Relaxed structures: MnFe2Ni3

Biaxial strain was applied to MnFe2Ni3 in the (100) plane. Positive strain is tensile. Indices refer to the conventional cell of the ordered crystal (Pmmm). On the tetragonal axes of the simpler crystal in which Mn and Fe aren't told apart, (100) is of the type {100}. The atoms and the rest of the lattice relaxed, so that the only stress is the imposed one.

MnFe2Ni3 (Pmmm), -1.2% biaxial strain in the (100) plane, spin-polarized, relaxed in PBEsol (VASP):
{"group": "Pmmm", "cell": {"a": 2.47, "b": 3.5, "c": 7.303}, "sites": [["Fe", "2q", 0, 0, 0.3336], ["Mn", "1a", 0, 0, 0], ["Ni", "1h", 0.5, 0.5, 0.5], ["Ni", "2t", 0.5, 0.5, 0.1661]]}

MnFe2Ni3 (Pmmm), -2.4% biaxial strain in the (100) plane, spin-polarized, relaxed in PBEsol (VASP):
{"group": "Pmmm", "cell": {"a": 2.49, "b": 3.457, "c": 7.214}, "sites": [["Fe", "2q", 0, 0, 0.3333], ["Mn", "1a", 0, 0, 0], ["Ni", "1h", 0.5, 0.5, 0.5], ["Ni", "2t", 0.5, 0.5, 0.1661]]}

MnFe2Ni3 (Pmmm), -3.6% biaxial strain in the (100) plane, spin-polarized, relaxed in PBEsol (VASP):
{"group": "Pmmm", "cell": {"a": 2.515, "b": 3.415, "c": 7.125}, "sites": [["Fe", "2q", 0, 0, 0.3332], ["Mn", "1a", 0, 0, 0], ["Ni", "1h", 0.5, 0.5, 0.5], ["Ni", "2t", 0.5, 0.5, 0.1662]]}

MnFe2Ni3 (Pmmm), -3.6% biaxial strain in the (100) plane, other dimensions held, spin-polarized, relaxed in PBEsol (VASP):
{"group": "Pmmm", "cell": {"a": 2.456, "b": 3.415, "c": 7.125}, "sites": [["Fe", "2q", 0, 0, 0.3331], ["Mn", "1a", 0, 0, 0], ["Ni", "1h", 0.5, 0.5, 0.5], ["Ni", "2t", 0.5, 0.5, 0.1658]]}
